Relaxed structures: PtNi2Sn4

Films of PtNi2Sn4 were cut with (0001) or (10-11) faces. Each has the bulk's composition, and bare surfaces. Indices refer to the conventional cell of the ordered crystal (R-3m). The in-plane lattice was held at the bulk's, and all atoms relaxed.

The (0001) surface of PtNi2Sn4 (R-3m), 8.9 Å film, relaxed in r2SCAN:
7
Lattice="4.1585 0 0 -2.0793 3.6014 0 0 0 20.0991" pbc="T T F"
Sn 0 0 6.581
Ni 2.079 1.2 7.454
Sn 0 2.401 8.688
Pt 2.079 1.2 10.05
Sn 0 0 11.411
Ni 2.079 1.2 12.645
Sn 0 2.401 13.518

The (0001) surface of PtNi2Sn4 (R-3m), 8.9 Å film, relaxed in PBEsol:
7
Lattice="4.1413 0 0 -2.0707 3.5865 0 0 0 20.0991" pbc="T T F"
Sn 0 0 6.598
Ni 2.071 1.195 7.467
Sn 0 2.391 8.703
Pt 2.071 1.195 10.05
Sn 0 0 11.396
Ni 2.071 1.195 12.632
Sn 0 2.391 13.502

The (10-11) surface of PtNi2Sn4 (R-3m), 10.7 Å film, relaxed in r2SCAN:
21
Lattice="9.2487 0.0023 0 -0.9359 4.0518 0 0 0 22.8358" pbc="T T F"
Sn 6.621 3.663 6.77
Sn 3.152 0.728 6.939
Ni 5.74 1.326 7.609
Pt 8.286 1.914 8.009
Ni 1.579 2.499 8.201
Sn 4.133 3.089 8.509
Sn 0.759 0.175 9.2
Sn 6.653 1.537 10.095
Sn 2.214 2.645 10.688
Ni 4.806 3.244 11.086
Pt 7.376 3.838 11.418
Ni 1.633 0.377 11.749
Sn 4.225 0.976 12.148
Sn -0.214 2.084 12.741
Sn 5.68 3.446 13.636
Sn 2.306 0.533 14.327
Ni 4.86 1.123 14.635
Pt 7.401 1.71 14.827
Ni 0.699 2.295 15.227
Sn 3.287 2.893 15.897
Sn 8.131 4.012 16.065

The (10-11) surface of PtNi2Sn4 (R-3m), 10.7 Å film, relaxed in PBEsol:
21
Lattice="9.2029 0.0005 0 -0.932 4.0351 0 0 0 22.8358" pbc="T T F"
Sn 6.576 3.644 6.796
Sn 3.119 0.72 6.972
Ni 5.705 1.318 7.604
Pt 8.256 1.907 7.989
Ni 1.567 2.487 8.209
Sn 4.112 3.075 8.537
Sn 0.739 0.171 9.215
Sn 6.633 1.532 10.084
Sn 2.193 2.632 10.696
Ni 4.791 3.232 11.083
Pt 7.339 3.82 11.418
Ni 1.615 0.373 11.752
Sn 4.213 0.973 12.14
Sn -0.227 2.073 12.752
Sn 5.667 3.434 13.621
Sn 2.294 0.53 14.298
Ni 4.84 1.118 14.627
Pt 7.353 1.698 14.847
Ni 0.702 2.287 15.231
Sn 3.287 2.885 15.864
Sn 8.101 3.996 16.04
